Relaxed structures: Ti4InGa

In Ti4InGa, every Ti atom was replaced by Zr, Hf or Ta. Each began in the structure of Ti4InGa, and the atoms and the lattice relaxed within its symmetry.

Ti4InGa (C2/m), relaxed in r2SCAN (VASP):
{"group": "C2/m", "cell": {"a": 9.992, "b": 3.072, "c": 7.24, "beta": 111.13}, "sites": [["Ga", "2c", 0, 0, 0.5], ["In", "2a", 0, 0, 0], ["Ti", "4i", 0.1648, 0.5, 0.3435], ["Ti", "4i", 0.1687, 0.5, 0.8228]]}

Zr4InGa (C2/m), relaxed in PBEsol (VASP):
{"group": "C2/m", "cell": {"a": 10.421, "b": 3.253, "c": 7.928, "beta": 112.26}, "sites": [["Ga", "2c", 0, 0, 0.5], ["In", "2a", 0, 0, 0], ["Zr", "4i", 0.1579, 0.5, 0.3393], ["Zr", "4i", 0.1638, 0.5, 0.8212]]}

Hf4InGa (C2/m), relaxed in r2SCAN (VASP):
{"group": "C2/m", "cell": {"a": 10.755, "b": 3.251, "c": 7.565, "beta": 110.51}, "sites": [["Ga", "2c", 0, 0, 0.5], ["Hf", "4i", 0.1584, 0.5, 0.3399], ["Hf", "4i", 0.1649, 0.5, 0.8219], ["In", "2a", 0, 0, 0]]}

Ta4InGa (C2/m), relaxed in PBEsol (VASP):
{"group": "C2/m", "cell": {"a": 9.57, "b": 3.426, "c": 6.942, "beta": 111.13}, "sites": [["Ga", "2c", 0, 0, 0.5], ["In", "2a", 0, 0, 0], ["Ta", "4i", 0.1698, 0.5, 0.344], ["Ta", "4i", 0.1705, 0.5, 0.8255]]}

Hf4InGa (C2/m), held on the lattice of Ti4InGa, relaxed in r2SCAN (VASP):
{"group": "C2/m", "cell": {"a": 9.99, "b": 3.072, "c": 7.245, "beta": 111.15}, "sites": [["Ga", "2c", 0, 0, 0.5], ["Hf", "4i", 0.1578, 0.5, 0.3398], ["Hf", "4i", 0.1645, 0.5, 0.8215], ["In", "2a", 0, 0, 0]]}
